Crystal record: K3Na3Cd3SnPb2S12 (C2)

This crystal was derived from KNaCdSnS4 (I-4) by replacing 66.7% of the Sn by Pb in an ordered pattern.

How was it computed?
We optimised the atoms and lattice with plane-wave r2SCAN in VASP, keeping the symmetry. We then ran the hybrid HSE06 (VASP) on the result. For comparison we relaxed it with PBEsol (VASP).

Computing times, on virtual CPUs of a shared AMD EPYC server
Method | k-points | One run
r2SCAN (VASP) | 3×3×3 | 5.8 min on 8 CPUs
PBEsol (VASP) | 3×3×3 | 3.7 min on 6 CPUs
HSE06 (VASP) | 2×2×2 | 10 min on 16 CPUs
TPSSh (VASP) | 2×2×2 | 11 min on 16 CPUs
One run is the wall time to compute the 24-atom cell from scratch, at fixed geometry with those k-points, plus any analysis of its bands, orbitals and charges, which differs between methods.

Spin-orbit coupling is left out of the properties listed below, though the crystal holds Pb. The formation energy's elemental references include the S8 molecule. Optical values are for the mean permittivity over polarisations, from direct transitions, broadened by 0.1 eV or more, and lack excitons, local fields and phonons. They have a k-mesh of their own (4×4×4), which can leave them a few per cent off. For HSE06 they come from the transitions of r2SCAN, all moved by the difference between the direct gaps, which can jump by a few tenths of an eV where that gap changes its k-point or its bands. The onset of absorption is not the band gap. In tests on known crystals, it was typically 23% too low in PBEsol and 8% too low in r2SCAN, but 9% too high with the hybrid HSE06.

What does the calculation predict?
Property | Method and value
Band gap (eV) | r2SCAN gives 1.83, HSE06 gives 2.43, PBEsol gives 1.41
Formation energy (eV/atom) | r2SCAN gives −0.902, PBEsol gives −0.724
Volume per atom (Å³) | r2SCAN gives 27.24, PBEsol gives 26.77
Onset of strong absorption (10 per μm), in eV | r2SCAN gives 2.29, HSE06 gives 2.86, PBEsol gives 1.96

In r2SCAN the gap is direct in this ordered cell; the valence edge is mainly S p.

Where are the atoms?
data_K3Na3Cd3SnPb2S12
_symmetry_space_group_name_H-M 'C2'
_symmetry_Int_Tables_number 5
_cell_length_a 22.294
_cell_length_b 8.761
_cell_length_c 7.056
_cell_angle_alpha 90
_cell_angle_beta 108.38
_cell_angle_gamma 90
loop_
_atom_site_label
_atom_site_fract_x
_atom_site_fract_y
_atom_site_fract_z
Na1 0 0.7362 0.5
Na2 0.1666 0.2555 0.1676
S1 0.0994 0.848 0.38
S2 0.2687 0.3435 0.0456
S3 0.0636 0.3548 0.2797
S4 0.0932 0.1579 0.79
S5 0.241 0.151 0.542
S6 0.4281 0.1464 0.1182
K1 0 0.0033 0
K2 0.1663 0.4982 0.6694
Cd1 0.1654 0.7486 0.1691
Cd2 0 0.2526 0.5
Sn1 0 0.5001 0
Pb1 0.3335 0.4999 0.3323